Orthorhombic Co2PdCu3Sn2 from first principles

This crystal was modelled from Ni3Cu3Sn2 (Pmmm; itself made from Ni3Sn by substitution) by replacing Ni by Co, then replacing 33.3% of the Co by Pd in an ordered pattern.

How was it computed?
The geometry is from PBEsol (420 eV cutoff) under symmetry constraints. Single-point runs followed with the hybrid HISS. Values from the machine-learned potential PET-OMat-S follow a separate relaxation.

Computing times, on virtual CPUs of a shared AMD EPYC server
Method | k-points | One run
PBEsol | 6×6×6 | 2 min on 2 CPUs
r2SCAN | 6×6×6 | 1.7 min on 2 CPUs
HISS | 6×6×6 | 5.8 min on 16 CPUs
PET-OMat-S | n/a | under 1 s on 1 CPU
PBEsol+DMFT (w2dynamics) | 6×6×6 | not given
One run is the wall time to compute the 16-atom cell from scratch, at fixed geometry with those k-points, plus any analysis of its bands, orbitals and charges, which differs between methods. DMFT's k-points and times are for primitive cells, which can have fewer atoms, and one run covers its bands and all the iterations of its loop.

HISS tends to make a metal's bands too wide and its moments too large, so a GGA is often nearer to measurement. HISS is a doubly range-separated hybrid on PBE, with exact exchange only at middle range. The density of states is a broadened average over interpolated bands, and can be 20% or more from the value at the Fermi level itself. The spins were started parallel, and another order may lie lower.

Where are the atoms?
The crystal is orthorhombic, Fmmm (No. 69), with a = 7.644 Å, b = 7.698 Å, c = 14.732 Å. Its sites are Co 8d (1/4, 0, 1/4), 8i (0, 0, 0.1324); Pd 8i (0, 0, 0.3813); Cu 16j (1/4, 1/4, 0.1256), 8h (0, 0.244, 0); Sn 8g (0.234, 0, 0), 8c (0, 1/4, 1/4).

What does the calculation predict?
Property | Method and value
Formation energy (eV/atom) | PBEsol gives −0.033, PET-OMat-S gives −0.013
Spin moment per atom (μB) | PBEsol gives 0.13, HISS gives 0.45
Volume per atom (Å³) | PBEsol gives 13.55, PET-OMat-S gives 14.29
Bulk modulus (GPa) | PET-OMat-S gives 125
Density of states within 0.4 eV of E_F (states/eV per atom) | PBEsol gives 0.77, HISS gives 0.23

It has no band gap in PBEsol, and the states at the Fermi level are mainly Co d. It has none in HISS either. The hybrid HSE06 in a DFT program has no result, as it relaxes the crystal to another structure. Dynamical mean-field theory (PBEsol+DMFT in w2dynamics; U = 7.3 eV and J = 0.88 eV on Co d; U = 5.1 eV and J = 0.7 eV on Pd d) describes the paramagnet at 600 K. Such results depend on U and J. The paramagnet is a Fermi liquid. It has a mass enhancement of 1.9 and unscreened d moments of up to 0.7 μB.

What is known of its stability?
At 0 K, PBEsol finds no imaginary vibration at the zone centre. Its PBEsol energy of mixing from Co3Cu3Sn2 and Pd3Cu3Sn2 in the Pmmm structure is +15 meV/atom.